Relaxed structures: AlW3Mo4

Shear strain was applied to AlW3Mo4 between [010] and [100]. The strain is the decrease of the right angle between them, in hundredths of a radian. Indices refer to the conventional cell of the ordered crystal (P2). Only the atoms relaxed in the strained cells.

AlW3Mo4 (P2), relaxed in r2SCAN (VASP):
{"group": "P2", "cell": {"a": 2.732, "b": 8.901, "c": 5.239, "beta": 100.57}, "sites": [["Al", "1b", 0, 0.2492, 0.5], ["Mo", "1c", 0.5, 0.2494, 0], ["Mo", "1c", 0.5, 0.7508, 0], ["Mo", "2e", 0.2643, 0.0004, 0.2527], ["W", "1b", 0, 0.7506, 0.5], ["W", "2e", 0.2614, 0.4995, 0.2518]]}

AlW3Mo4 (P2), relaxed in PBEsol (VASP):
{"group": "P2", "cell": {"a": 2.718, "b": 8.852, "c": 5.205, "beta": 100.63}, "sites": [["Al", "1b", 0, 0.2489, 0.5], ["Mo", "1c", 0.5, 0.2491, 0], ["Mo", "1c", 0.5, 0.751, 0], ["Mo", "2e", 0.263, 0.0003, 0.252], ["W", "1b", 0, 0.751, 0.5], ["W", "2e", 0.2603, 0.4997, 0.2513]]}

AlW3Mo4 (P2), +1.2% shear strain between [010] and [100], relaxed in r2SCAN (VASP):
8
Lattice="0.0164 2.7324 -0.0012 8.9014 0.0534 0 -0.0058 -0.9631 -5.1499" pbc="T T T"
Mo 2.223 0.418 -5.149
W 4.456 1.332 -3.859
Mo 0.013 1.283 -3.845
W 6.678 -0.442 -2.576
Al 2.232 2.262 -2.575
Mo 0.005 0.471 -1.297
W 4.448 0.506 -1.302
Mo 6.691 1.406 -0.002

AlW3Mo4 (P2), +1.2% shear strain between [010] and [100], relaxed in PBEsol (VASP):
8
Lattice="0.0163 2.7175 0 8.8517 0.0531 0 -0.0058 -0.96 -5.116" pbc="T T T"
Mo 2.208 0.413 -5.114
Mo 0.012 1.277 -3.822
W 4.433 1.326 -3.835
W 6.644 -0.44 -2.559
Al 2.216 2.249 -2.557
Mo 0.004 0.465 -1.285
W 4.424 0.501 -1.29
Mo 6.656 1.399 -0.001

AlW3Mo4 (P2), +2.4% shear strain between [010] and [100], relaxed in r2SCAN (VASP):
8
Lattice="0.0328 2.7324 -0.0012 8.9014 0.1068 0 -0.0116 -0.9631 -5.1499" pbc="T T T"
Mo 2.225 0.433 -5.148
W 4.466 1.367 -3.863
Mo 0.022 1.276 -3.841
W 6.676 -0.402 -2.577
Al 2.245 2.274 -2.574
Mo 0.006 0.463 -1.293
W 4.449 0.54 -1.306
Mo 6.699 1.446 -0.003

AlW3Mo4 (P2), +2.4% shear strain between [010] and [100], relaxed in PBEsol (VASP):
8
Lattice="0.0326 2.7175 0 8.8517 0.1062 0 -0.0115 -0.96 -5.116" pbc="T T T"
Mo 2.21 0.428 -5.113
Mo 0.021 1.269 -3.818
W 4.443 1.361 -3.84
W 6.642 -0.4 -2.56
Al 2.23 2.26 -2.556
W 4.426 0.536 -1.295
Mo 8.856 0.563 -1.28
Mo 6.664 1.438 -0.002

AlW3Mo4 (P2), +3.6% shear strain between [010] and [100], relaxed in r2SCAN (VASP):
8
Lattice="0.0492 2.7324 -0.0012 8.9014 0.1602 -0.0001 -0.0174 -0.9631 -5.1499" pbc="T T T"
Mo 2.228 0.448 -5.146
W 4.476 1.402 -3.868
Mo 0.031 1.269 -3.836
W 6.673 -0.362 -2.578
Al 2.259 2.285 -2.574
W 4.451 0.575 -1.311
Mo 8.908 0.615 -1.289
Mo 6.707 1.486 -0.004

AlW3Mo4 (P2), +3.6% shear strain between [010] and [100], relaxed in PBEsol (VASP):
8
Lattice="0.0489 2.7175 0 8.8517 0.1593 0 -0.0173 -0.96 -5.116" pbc="T T T"
Mo 2.213 0.443 -5.111
Mo 0.03 1.261 -3.813
W 4.453 1.397 -3.844
W 6.639 -0.36 -2.561
Al 2.243 2.271 -2.555
W 4.427 0.57 -1.3
Mo 8.857 0.607 -1.276
Mo 6.672 1.478 -0.003
